Orthorhombic Mg2CrNO6 from first principles

The starting structure is that of Mg2BiPO6 (Cmcm), with Bi replaced by Cr, and P replaced by N.

Method
VASP relaxed the atoms and the lattice in PBE+U, with PBE PAW potentials (N, O, Mg, Cr_pv), a 520 eV cutoff, Gaussian smearing of 0.05 eV, U = 3.7 eV on Cr d and 4×4×5 k-points along the computed cell's own vectors. r2SCAN was run once at that geometry, with no U, from the same starting spins. Its potential for Cr has the 3p shell in the core. The spins are collinear and spin–orbit coupling is left out, so no moment has an orbital part. An atom's moment is the part within a sphere round it, so the atoms' moments needn't add up to the cell's. In a test, such moments on V to Ni lay typically 0.2 to 0.4 μB from measured ordered moments. In a test, a search of spin orders like the one below ended with antiparallel spins for three in four known antiferromagnets, and with parallel ones for seven in eight ferromagnets.

Computing times, on virtual CPUs of a shared server
Method | k-points | Work | Runs | Total CPU time
PBE+U (VASP) | 4×4×5 | 1 cell of 20 atoms, relaxed | 8 | 81 min
r2SCAN (VASP) | 4×4×5 | 1 cell of 20 atoms, fixed geometry | 1 | 38 min
A total includes any relaxation, mostly from another method's geometry, and further runs for band edges, spin states, other properties or references, whose cells and meshes can differ.

A machine-learned potential finds that the relaxed structure, once disturbed, distorts and gains about 132 meV per atom or more. The PBE+U formation energy is against the pure elements, each relaxed by the same method but with no U on Cr. It includes the fitted corrections of Wang et al. (2021) that the Materials Project uses: −0.687 eV for each O and −1.999 eV for each Cr. In a test on known compounds, such values lay typically 0.05 eV per atom from measured enthalpies, and over 0.18 in one case of ten. It doesn't show whether the crystal is stable against other compounds.

Structure
The crystal is orthorhombic (Cmcm). Its 20-atom cell in fractional coordinates:
a, b, c = 7.007, 7.007, 5.059 Å; α, β, γ = 90°, 90°, 111.56°
N 0.1974 0.8026 0.25
N 0.8026 0.1974 0.75
O 0.6668 0.6668 0
O 0.8759 0.1241 0.5185
O 0.1154 0.5977 0.25
O 0.8846 0.4023 0.75
O 0.6668 0.6668 0.5
O 0.4023 0.8846 0.25
O 0.3332 0.3332 0
O 0.3332 0.3332 0.5
O 0.1241 0.8759 0.0185
O 0.5977 0.1154 0.75
O 0.8759 0.1241 0.9815
O 0.1241 0.8759 0.4815
Mg 0.0905 0.3069 0.25
Mg 0.6931 0.9095 0.25
Mg 0.9095 0.6931 0.75
Mg 0.3069 0.0905 0.75
Cr 0.4471 0.5529 0.75
Cr 0.5529 0.4471 0.25

Spin moments in μB, in the same order of atoms:
PBE+U: 0.00 0.00 0.00 0.00 0.01 −0.01 0.00 0.01 0.00 0.00 0.00 −0.01 0.00 0.00 0.00 0.00 0.00 0.00 2.91 −2.91
r2SCAN: 0.00 0.00 0.00 0.00 0.00 0.00 0.00 0.00 0.00 0.00 0.00 0.00 0.00 0.00 0.00 0.00 0.00 0.00 −2.92 2.92

Results
Net spin moment of the 20-atom cell: PBE+U gives 0.00 μB, r2SCAN gives 0.01 μB
Formation energy: PBE+U gives −1.716 eV/atom
Volume: PBE+U gives 11.55 Å³ per atom

In PBE+U the state given has antiparallel spins that cancel, and a gap at the computed k-points. Its spins started with sizes of 4 μB on Cr. The crystal was first relaxed from a start with parallel spins, and one other pattern of signs was then tried at that geometry. That lay 1 meV per atom of Cr below the first state, so it was relaxed in its turn and is the one given. The first had parallel spins, with a net moment of 6.00 μB for this cell. So small a difference leaves the true order open. The relaxation kept the symmetry of the atoms and their starting spins. Any distortions of under 0.02 Å were then averaged out.